Relaxed structures: CdSnO2

In CdSnO2, every Cd atom was replaced by Mg, Cu, Zn or Ge. Each began in the structure of CdSnO2, and the atoms and the lattice relaxed within its symmetry.

CuSnO2 (P4mm), held on the lattice of CdSnO2, relaxed in rev-vdW-DF2 (VASP):
{"group": "P4mm", "cell": {"a": 3.973, "c": 4.411}, "sites": [["Cu", "1b", 0.5, 0.5, 0.8874], ["O", "2c", 0, 0.5, 0.9528], ["Sn", "1a", 0, 0, 0.2069]]}
